Orthorhombic NbCr2Si from first principles

This crystal was built from Nb3Si (Pm-3n) by replacing 66.7% of the Nb by Ta in an ordered pattern, then replacing Ta by Cr.

Method
The geometry is from PBEsol (our DFT code, 420 eV cutoff) under symmetry constraints. Single-point runs followed with the hybrid HSE06 (our DFT code) and the hybrid HISS (our DFT code). Values from the machine-learned potential PET-OMat-S follow a separate relaxation.

Computing times, on virtual CPUs of a shared AMD EPYC server
Method | k-points | One run
PBEsol (our DFT code) | 8×8×8 | 56 s on 1 CPU
r2SCAN (Quantum ESPRESSO) | 8×8×8 | not given
MS-PBEl (VASP) | 8×8×8 | not given
HISS (our DFT code) | 7×7×7 | 80 s on 4 CPUs
HSE06 (our DFT code) | 7×7×7 | 74 s on 4 CPUs
PET-OMat-S | n/a | under 1 s on 1 CPU
One run is the wall time to compute the 8-atom cell from scratch, at fixed geometry with those k-points, plus any analysis of its bands, orbitals and charges, which differs between methods.

The properties listed below are for a state with no moment on Cr. HSE06 tends to make a metal's bands too wide and its moments too large, so a GGA is often nearer to measurement. HISS tends to make a metal's bands too wide and its moments too large, so a GGA is often nearer to measurement. HISS is a doubly range-separated hybrid on PBE, with exact exchange only at middle range. The density of states is a broadened average over interpolated bands, and can be 20% or more from the value at the Fermi level itself.

Properties
Formation energy (eV/atom): PBEsol gives −0.321, PET-OMat-S gives −0.223
Volume per atom (Å³): PBEsol gives 12.88, PET-OMat-S gives 13.37
Bulk modulus (GPa): PBEsol gives 231, PET-OMat-S gives 206
Density of states at E_F (states/eV per atom): PBEsol gives 0.67, HSE06 gives 0.44, HISS gives 0.39
Shear modulus (GPa): PBEsol gives 126, PET-OMat-S gives 105
Debye temperature from elasticity (K): PBEsol gives 589, PET-OMat-S gives 542

It has no band gap in PBEsol, and the states at the Fermi level are mainly Cr d. It has none in HISS or HSE06 either.

Stability
At 0 K, PBEsol finds no imaginary vibration at the zone centre.

Structure
data_NbCr2Si
_symmetry_space_group_name_H-M 'Ama2'
_symmetry_Int_Tables_number 40
_cell_length_a 4.688
_cell_length_b 6.631
_cell_length_c 6.628
_cell_angle_alpha 90
_cell_angle_beta 90
_cell_angle_gamma 90
loop_
_atom_site_label
_atom_site_fract_x
_atom_site_fract_y
_atom_site_fract_z
Si1 0.75 0.2377 0.2528
Cr1 0 0 0.5013
Cr2 0.25 0.1238 0.1237
Nb1 0.25 0.3717 0.3722